Orthorhombic HfGaAl from first principles

The starting structure is a calculated one from the Alexandria database (agm002036019).

Method
Structure relaxed by r2SCAN in a DFT program. Relaxed separately: the hybrid HSE06.

Computing times, on virtual CPUs of a shared AMD EPYC server
Method | k-points | One run
r2SCAN | 10×10×10 | 1.7 min on 1 CPU
r2SCAN+SOC | 10×10×10 | 1.8 min on 2 CPUs
HSE06 | 8×8×8 | 61 s on 6 CPUs
HISS | 8×8×8 | 65 s on 6 CPUs
One run is the wall time to compute the 6-atom cell from scratch, at fixed geometry with those k-points, plus any analysis of its bands, orbitals and charges, which differs between methods.

The plasma energy is the unscreened one, from the bands' slopes on the Fermi surface, which was sampled on a fine grid of its own, and not on the k-mesh. It is not the plasmon's energy, which is shifted by transitions between bands. Among metals that have been measured, Drude fits to optical data mostly come within 10% of such values for simple and noble metals. They are up to about 40% lower for transition metals and their compounds, and lower still for strongly correlated ones. The mean over directions is a root mean square. Spin-orbit coupling can matter with Hf: in tests on metals with 5d elements, it lowered the plasma energy by 5% typically and 17% at most. The resistivity is only the part that phonons cause in a perfect, ordered crystal, by the Boltzmann equation with harmonic phonons and no thermal expansion. In tests, half of 74 compounds measured 1.1 to 2 times r2SCAN's value, or 1.2 to 2.1 times PBEsol's, in part from their defects. A quarter measured more, carbides often several times as much, and a few about a third less than was computed. Spin-orbit coupling is left out, and can matter with Hf: in tests with Ta, W, Re, Ir and Pt, leaving it out put the resistivity 4 to 36% low. The mean over directions is the inverse of the mean conductivity, and is near a polycrystal's value. HSE06 tends to make a metal's bands too wide and its moments too large, so a GGA is often nearer to measurement.

Structure
The crystal is orthorhombic (Imma). Its primitive cell in POSCAR format:
HfGaAl
1.0
-2.6055 2.6153 3.6819
2.6055 -2.6153 3.6819
2.6055 2.6153 -3.6819
Al Ga Hf
2 2 2
Direct
0 0 0
0.5 0 0.5
0 0 0.5
0 0.5 0
0.3784 0.6284 0.75
0.6216 0.3716 0.25

Properties
Property | Method and value
Formation energy (eV/atom) | r2SCAN gives −0.490, HSE06 gives −0.483
Volume per atom (Å³) | r2SCAN gives 16.73, HSE06 gives 16.91
Resistivity from phonons at 300 K (mean over directions), in μΩ cm | r2SCAN gives 27.3
Drude plasma energy (mean over directions), in eV | r2SCAN gives 2.16

It has no band gap in r2SCAN, and the states at the Fermi level are mainly Hf d. It has none in HSE06 or HISS either.

Stability
At 0 K, r2SCAN finds no imaginary vibration in a supercell of 48 atoms.